Relaxed structures: CaTiO3

In CaTiO3, every Ti atom was replaced by V, Mo, Sn or Hf. Each began in the structure of CaTiO3, and the atoms and the lattice relaxed within its symmetry.

CaTiO3 (Pm-3m), unstable to distortion according to a learned potential, relaxed in rSCAN (GPAW):
{"group": "Pm-3m", "cell": {"a": 3.853}, "sites": [["Ca", "1b", 0.5, 0.5, 0.5], ["O", "3d", 0, 0, 0.5], ["Ti", "1a", 0, 0, 0]]}

CaTiO3 (Pm-3m), unstable to distortion according to a learned potential, relaxed in vdW-DF (SIESTA):
{"group": "Pm-3m", "cell": {"a": 3.919}, "sites": [["Ca", "1b", 0.5, 0.5, 0.5], ["O", "3d", 0, 0, 0.5], ["Ti", "1a", 0, 0, 0]]}

CaVO3 (Pm-3m), spin-polarized, unstable to distortion according to a learned potential, relaxed in vdW-DF (SIESTA):
{"group": "Pm-3m", "cell": {"a": 3.841}, "sites": [["Ca", "1b", 0.5, 0.5, 0.5], ["O", "3d", 0, 0, 0.5], ["V", "1a", 0, 0, 0]]}

CaMoO3 (Pm-3m), unstable to distortion according to a learned potential, relaxed in vdW-DF (SIESTA):
{"group": "Pm-3m", "cell": {"a": 3.996}, "sites": [["Ca", "1b", 0.5, 0.5, 0.5], ["Mo", "1a", 0, 0, 0], ["O", "3d", 0, 0, 0.5]]}

CaSnO3 (Pm-3m), unstable to distortion according to a learned potential, relaxed in vdW-DF (SIESTA):
{"group": "Pm-3m", "cell": {"a": 4.13}, "sites": [["Ca", "1b", 0.5, 0.5, 0.5], ["O", "3d", 0, 0, 0.5], ["Sn", "1a", 0, 0, 0]]}

CaHfO3 (Pm-3m), unstable to distortion according to a learned potential, relaxed in PBEsol (GPAW):
{"group": "Pm-3m", "cell": {"a": 4.083}, "sites": [["Ca", "1b", 0.5, 0.5, 0.5], ["Hf", "1a", 0, 0, 0], ["O", "3d", 0, 0, 0.5]]}

CaHfO3 (Pm-3m), unstable to distortion according to a learned potential, relaxed in rSCAN (GPAW):
{"group": "Pm-3m", "cell": {"a": 4.082}, "sites": [["Ca", "1b", 0.5, 0.5, 0.5], ["Hf", "1a", 0, 0, 0], ["O", "3d", 0, 0, 0.5]]}

CaHfO3 (Pm-3m), unstable to distortion according to a learned potential, relaxed in vdW-DF (SIESTA):
{"group": "Pm-3m", "cell": {"a": 4.137}, "sites": [["Ca", "1b", 0.5, 0.5, 0.5], ["Hf", "1a", 0, 0, 0], ["O", "3d", 0, 0, 0.5]]}

CaHfO3 (Pm-3m), held on the lattice of CaTiO3, relaxed in PBE (VASP):
{"group": "Pm-3m", "cell": {"a": 3.886}, "sites": [["Ca", "1b", 0.5, 0.5, 0.5], ["Hf", "1a", 0, 0, 0], ["O", "3d", 0, 0, 0.5]]}

CaHfO3 (Pm-3m), held on the lattice of CaTiO3, relaxed in vdW-DF (SIESTA):
{"group": "Pm-3m", "cell": {"a": 3.919}, "sites": [["Ca", "1b", 0.5, 0.5, 0.5], ["Hf", "1a", 0, 0, 0], ["O", "3d", 0, 0, 0.5]]}
